Magnetic moments of La2FeSiO6 (P-1)

The starting structure is that of MgLa2GeO6 (R-3), with Mg replaced by Fe, and Ge replaced by Si.

Method
VASP relaxed the atoms and the lattice in PBE+U, with PBE PAW potentials (O, Si, Fe_pv, La), a 520 eV cutoff, Gaussian smearing of 0.05 eV, U = 5.3 eV on Fe d and 4×4×3 k-points along the computed cell's own vectors. r2SCAN was run once at that geometry, with no U, from the same starting spins. The spins are collinear and spin–orbit coupling is left out, so no moment has an orbital part. An atom's moment is the part within a sphere round it, so the atoms' moments needn't add up to the cell's. In a test, such moments on V to Ni lay typically 0.2 to 0.4 μB from measured ordered moments. In a test, a search of spin orders like the one below ended with antiparallel spins for three in four known antiferromagnets, and with parallel ones for seven in eight ferromagnets.

Computing times, on virtual CPUs of a shared server
Method | k-points | Work | Runs | Total CPU time
PBE+U (VASP) | 4×4×3 | 1 cell of 20 atoms, relaxed | 13 | 10 h
r2SCAN (VASP) | 4×4×3 | 1 cell of 20 atoms, fixed geometry | 1 | 71 min
A total includes any relaxation, mostly from another method's geometry, and further runs for band edges, spin states, other properties or references, whose cells and meshes can differ.

The relaxed crystal lies within 0.1 Å of the higher symmetry R-3. In a test of crystals so near a higher symmetry, about one in twenty had stopped over 1 meV per atom short of its minimum. The PBE+U formation energy is against the pure elements, each relaxed by the same method but with no U on Fe. It includes the fitted corrections of Wang et al. (2021) that the Materials Project uses: −0.687 eV for each O and −2.256 eV for each Fe. In a test on known compounds, such values lay typically 0.05 eV per atom from measured enthalpies, and over 0.18 in one case of ten. It doesn't show whether the crystal is stable against other compounds.

Structure
The crystal is triclinic (P-1). Its 20-atom cell in fractional coordinates:
a, b, c = 5.439, 5.543, 7.762 Å; α, β, γ = 90.39°, 91.94°, 90.84°
O 0.2591 0.8038 0.4678
O 0.2074 0.2582 0.5324
O 0.0154 0.9379 0.7294
O 0.9846 0.0621 0.2706
O 0.7926 0.7418 0.4676
O 0.7409 0.1962 0.5322
O 0.7591 0.3038 0.9678
O 0.7074 0.7582 0.0324
O 0.5154 0.4379 0.2294
O 0.4846 0.5621 0.7706
O 0.2926 0.2418 0.9676
O 0.2409 0.6962 0.0322
Si 0 0 0.5
Si 0.5 0.5 0
Fe 0 0 0
Fe 0.5 0.5 0.5
La 0.4984 0 0.7498
La 0.5016 0 0.2502
La 0.9984 0.5 0.2498
La 0.0016 0.5 0.7502

Spin moments in μB, in the same order of atoms:
PBE+U: −0.02 −0.03 0.02 0.02 −0.03 −0.02 0.02 0.03 −0.02 −0.02 0.03 0.02 −0.01 0.01 3.72 −3.72 0.00 0.00 0.00 0.00
r2SCAN: −0.04 −0.05 0.03 0.03 −0.05 −0.04 0.04 0.05 −0.03 −0.03 0.05 0.04 −0.01 0.01 3.61 −3.61 0.00 0.00 0.00 0.00

Results
Property | Method and value
Net spin moment of the 20-atom cell | PBE+U gives 0.00 μB, r2SCAN gives 0.00 μB
Formation energy | PBE+U gives −3.232 eV/atom
Volume | PBE+U gives 11.69 Å³ per atom

In PBE+U the state given has antiparallel spins that cancel, and a gap at the computed k-points. Its spins started with sizes of 5 μB on Fe. The cell was doubled to hold this order. The crystal was first relaxed from a start with parallel spins, and two other patterns of signs were then tried at that geometry. The lower lay 4 meV per atom of Fe below the first state, so it was relaxed in its turn and is the one given. The first had parallel spins, with a net moment of 8.00 μB for this cell. So small a difference leaves the true order open. The relaxation kept the symmetry of the atoms and their starting spins. Any distortions of under 0.02 Å were then averaged out. The crystal started in the space group R-3 and ended in P-1. That change may belong to this one state at 0 K, and need not be seen in a sample.